Relaxed structures: Nb2TaVGe4Sb4

In Nb2TaVGe4Sb4, every Ge atom was replaced by Si, Sn or Pb. Each began in the structure of Nb2TaVGe4Sb4, and the atoms and the lattice relaxed within its symmetry.

Nb2TaVSi4Sb4 (I4mm), relaxed in PBEsol (VASP):
{"group": "I4mm", "cell": {"a": 5.102, "c": 16.123}, "sites": [["Nb", "4b", 0, 0.5, 0.003], ["Sb", "2a", 0, 0, 0.4304], ["Sb", "2a", 0, 0, 0.9283], ["Sb", "4b", 0, 0.5, 0.3115], ["Si", "8c", 0.2472, 0.2472, 0.6245], ["Ta", "2a", 0, 0, 0.2425], ["V", "2a", 0, 0, 0.7407]]}

Nb2TaVSn4Sb4 (I4mm), relaxed in PBEsol (VASP):
{"group": "I4mm", "cell": {"a": 5.524, "c": 16.535}, "sites": [["Nb", "4b", 0, 0.5, 0.4918], ["Sb", "2a", 0, 0, 0.4288], ["Sb", "2a", 0, 0, 0.9243], ["Sb", "4b", 0, 0.5, 0.3153], ["Sn", "8c", 0.2491, 0.2491, 0.624], ["Ta", "2a", 0, 0, 0.2538], ["V", "2a", 0, 0, 0.7516]]}

Nb2TaVPb4Sb4 (I4mm), spin-polarized, relaxed in PBEsol (VASP):
{"group": "I4mm", "cell": {"a": 5.687, "c": 16.704}, "sites": [["Nb", "4b", 0, 0.5, 0.4878], ["Pb", "8c", 0.2495, 0.2495, 0.6236], ["Sb", "2a", 0, 0, 0.4289], ["Sb", "2a", 0, 0, 0.925], ["Sb", "4b", 0, 0.5, 0.3149], ["Ta", "2a", 0, 0, 0.2576], ["V", "2a", 0, 0, 0.7574]]}

Nb2TaVSi4Sb4 (I4mm), held on the lattice of Nb2TaVGe4Sb4, relaxed in r2SCAN (VASP):
{"group": "I4mm", "cell": {"a": 5.251, "c": 16.278}, "sites": [["Nb", "4b", 0, 0.5, 0.0032], ["Sb", "2a", 0, 0, 0.431], ["Sb", "2a", 0, 0, 0.9288], ["Sb", "4b", 0, 0.5, 0.3112], ["Si", "8c", 0.2471, 0.2471, 0.6245], ["Ta", "2a", 0, 0, 0.2421], ["V", "2a", 0, 0, 0.7401]]}

Nb2TaVSi4Sb4 (I4mm), held on the lattice of Nb2TaVGe4Sb4, relaxed in PBEsol (VASP):
{"group": "I4mm", "cell": {"a": 5.208, "c": 16.184}, "sites": [["Nb", "4b", 0, 0.5, 0.003], ["Sb", "2a", 0, 0, 0.431], ["Sb", "2a", 0, 0, 0.9288], ["Sb", "4b", 0, 0.5, 0.3112], ["Si", "8c", 0.2471, 0.2471, 0.6244], ["Ta", "2a", 0, 0, 0.2424], ["V", "2a", 0, 0, 0.7405]]}
